Relaxed structures: Ta6WMo

Films of Ta6WMo with (100) faces were cut to different thicknesses. Each has the bulk's composition, and bare surfaces. Indices refer to the conventional cell of the ordered crystal (I4/mmm). On the tetragonal axes of the simpler crystal in which Mo and W aren't told apart, (100) is of the type {110}. The in-plane lattice was held at the bulk's, and all atoms relaxed.

The (100) surface of Ta6WMo (I4/mmm), 4.6 Å film, relaxed in r2SCAN:
16
Lattice="13.1392 0 0 0 4.5997 0 0 0 15.2852" pbc="T T F"
Ta 1.568 0 6.559
Ta 5.014 0 6.586
Ta 8.125 0 6.586
Ta 11.571 0 6.559
Mo 0 2.3 6.587
Ta 3.316 2.3 6.623
W 6.57 2.3 6.621
Ta 9.824 2.3 6.623
W 0 0 8.664
Ta 3.254 0 8.662
Mo 6.57 0 8.698
Ta 9.885 0 8.662
Ta 1.556 2.3 8.699
Ta 5.002 2.3 8.726
Ta 8.137 2.3 8.726
Ta 11.583 2.3 8.699

The (100) surface of Ta6WMo (I4/mmm), 4.6 Å film, relaxed in PBEsol:
16
Lattice="13.0438 0 0 0 4.5705 0 0 0 15.2852" pbc="T T F"
Ta 1.569 0 6.566
Ta 4.964 0 6.588
Ta 8.08 0 6.588
Ta 11.475 0 6.566
Mo 0 2.285 6.609
Ta 3.282 2.285 6.598
W 6.522 2.285 6.626
Ta 9.762 2.285 6.598
W 0 0 8.659
Ta 3.24 0 8.687
Mo 6.522 0 8.677
Ta 9.804 0 8.687
Ta 1.558 2.285 8.697
Ta 4.953 2.285 8.72
Ta 8.091 2.285 8.72
Ta 11.486 2.285 8.697

The (100) surface of Ta6WMo (I4/mmm), 6.9 Å film, relaxed in r2SCAN:
24
Lattice="13.1392 0 0 0 4.5997 0 0 0 17.5704" pbc="T T F"
Ta 5.006 0 6.546
Ta 8.133 0 6.546
Ta 3.316 2.3 6.525
Ta 9.823 2.3 6.525
Ta 1.565 0 6.551
Ta 11.574 0 6.551
Mo 0 2.3 6.57
W 6.57 2.3 6.567
W 0 0 8.785
Ta 3.272 0 8.785
Mo 6.57 0 8.785
Ta 9.867 0 8.785
Ta 1.61 2.3 8.785
Ta 4.966 2.3 8.785
Ta 8.174 2.3 8.785
Ta 11.529 2.3 8.785
Ta 1.565 0 11.019
Ta 5.006 0 11.025
Ta 8.133 0 11.025
Ta 11.574 0 11.019
Mo 0 2.3 11
Ta 3.316 2.3 11.046
W 6.57 2.3 11.003
Ta 9.823 2.3 11.046

The (100) surface of Ta6WMo (I4/mmm), 6.9 Å film, relaxed in PBEsol:
24
Lattice="13.0438 0 0 0 4.5705 0 0 0 17.5704" pbc="T T F"
Ta 3.287 2.285 6.532
Ta 9.756 2.285 6.532
Ta 1.561 0 6.558
Ta 4.964 0 6.554
Ta 8.08 0 6.554
Ta 11.483 0 6.558
Mo 0 2.285 6.59
W 6.522 2.285 6.582
W 0 0 8.785
Ta 3.251 0 8.785
Mo 6.522 0 8.785
Ta 9.792 0 8.785
Ta 1.603 2.285 8.785
Ta 4.925 2.285 8.785
Ta 8.119 2.285 8.785
Ta 11.441 2.285 8.785
Ta 1.561 0 11.013
Ta 4.964 0 11.017
Ta 8.08 0 11.017
Ta 11.483 0 11.013
Mo 0 2.285 10.98
Ta 3.287 2.285 11.039
W 6.522 2.285 10.988
Ta 9.756 2.285 11.039

The (100) surface of Ta6WMo (I4/mmm), 9.1 Å film, relaxed in r2SCAN:
32
Lattice="13.1392 0 0 0 4.5997 0 0 0 19.8557" pbc="T T F"
Ta 1.551 0 6.579
Ta 5.02 0 6.582
Ta 8.119 0 6.582
Ta 11.588 0 6.579
Mo 0 2.3 6.573
Ta 3.316 2.3 6.574
W 6.57 2.3 6.575
Ta 9.823 2.3 6.574
W 0 0 8.771
Ta 3.273 0 8.758
Mo 6.57 0 8.775
Ta 9.866 0 8.758
Ta 1.596 2.3 8.771
Ta 4.977 2.3 8.781
Ta 8.162 2.3 8.781
Ta 11.543 2.3 8.771
Ta 1.593 0 11.075
Ta 4.973 0 11.084
Ta 8.166 0 11.084
Ta 11.546 0 11.075
Mo 0 2.3 11.081
Ta 3.296 2.3 11.098
W 6.57 2.3 11.085
Ta 9.843 2.3 11.098
W 0 0 13.281
Ta 3.253 0 13.281
Mo 6.57 0 13.282
Ta 9.886 0 13.281
Ta 1.55 2.3 13.273
Ta 5.019 2.3 13.276
Ta 8.12 2.3 13.276
Ta 11.59 2.3 13.273

The (100) surface of Ta6WMo (I4/mmm), 9.1 Å film, relaxed in PBEsol:
32
Lattice="13.0438 0 0 0 4.5705 0 0 0 19.8557" pbc="T T F"
Ta 1.546 0 6.587
Ta 4.976 0 6.591
Ta 8.068 0 6.591
Ta 11.498 0 6.587
Mo 0 2.285 6.604
Ta 3.287 2.285 6.583
W 6.522 2.285 6.602
Ta 9.756 2.285 6.583
W 0 0 8.779
Ta 3.251 0 8.763
Mo 6.522 0 8.781
Ta 9.792 0 8.763
Ta 1.593 2.285 8.779
Ta 4.933 2.285 8.787
Ta 8.111 2.285 8.787
Ta 11.451 2.285 8.779
Ta 1.589 0 11.069
Ta 4.929 0 11.077
Ta 8.115 0 11.077
Ta 11.455 0 11.069
Mo 0 2.285 11.074
Ta 3.27 2.285 11.093
W 6.522 2.285 11.077
Ta 9.773 2.285 11.093
W 0 0 13.254
Ta 3.235 0 13.272
Mo 6.522 0 13.251
Ta 9.809 0 13.272
Ta 1.546 2.285 13.265
Ta 4.976 2.285 13.268
Ta 8.068 2.285 13.268
Ta 11.498 2.285 13.265

The (100) surface of Ta6WMo (I4/mmm), 11.4 Å film, relaxed in r2SCAN:
40
Lattice="13.1392 0 0 0 4.5997 0 0 0 22.1409" pbc="T T F"
Ta 1.555 0 6.565
Ta 5.017 0 6.563
Ta 8.122 0 6.563
Ta 11.584 0 6.565
Mo 0 2.3 6.556
Ta 3.314 2.3 6.559
W 6.57 2.3 6.553
Ta 9.825 2.3 6.559
W 0 0 8.763
Ta 3.272 0 8.774
Mo 6.57 0 8.765
Ta 9.867 0 8.774
Ta 1.59 2.3 8.781
Ta 4.984 2.3 8.785
Ta 8.155 2.3 8.785
Ta 11.549 2.3 8.781
Ta 1.583 0 11.07
Ta 4.986 0 11.07
Ta 8.153 0 11.07
Ta 11.556 0 11.07
Mo 0 2.3 11.07
Ta 3.294 2.3 11.07
W 6.57 2.3 11.07
Ta 9.845 2.3 11.07
W 0 0 13.378
Ta 3.272 0 13.367
Mo 6.57 0 13.376
Ta 9.867 0 13.367
Ta 1.59 2.3 13.36
Ta 4.984 2.3 13.356
Ta 8.155 2.3 13.356
Ta 11.549 2.3 13.36
Ta 1.555 0 15.576
Ta 5.017 0 15.578
Ta 8.122 0 15.578
Ta 11.584 0 15.576
Mo 0 2.3 15.585
Ta 3.314 2.3 15.582
W 6.57 2.3 15.588
Ta 9.825 2.3 15.582

The (100) surface of Ta6WMo (I4/mmm), 11.4 Å film, relaxed in PBEsol:
40
Lattice="13.0438 0 0 0 4.5705 0 0 0 22.1409" pbc="T T F"
Ta 1.55 0 6.585
Ta 4.974 0 6.585
Ta 8.07 0 6.585
Ta 11.494 0 6.585
Mo 0 2.285 6.594
Ta 3.284 2.285 6.581
W 6.522 2.285 6.589
Ta 9.76 2.285 6.581
W 0 0 8.779
Ta 3.251 0 8.783
Mo 6.522 0 8.781
Ta 9.793 0 8.783
Ta 1.586 2.285 8.794
Ta 4.94 2.285 8.798
Ta 8.103 2.285 8.798
Ta 11.458 2.285 8.794
Ta 1.58 0 11.07
Ta 4.942 0 11.07
Ta 8.102 0 11.07
Ta 11.464 0 11.07
Mo 0 2.285 11.07
Ta 3.267 2.285 11.07
W 6.522 2.285 11.07
Ta 9.777 2.285 11.07
Ta 1.586 2.285 13.347
Ta 4.94 2.285 13.343
Ta 8.103 2.285 13.343
Ta 11.458 2.285 13.347
W 0 0 13.361
Ta 3.251 0 13.358
Mo 6.522 0 13.36
Ta 9.793 0 13.358
Mo 0 2.285 15.547
Ta 1.55 0 15.556
Ta 4.974 0 15.556
Ta 8.07 0 15.556
Ta 11.494 0 15.556
Ta 3.284 2.285 15.56
W 6.522 2.285 15.552
Ta 9.76 2.285 15.56
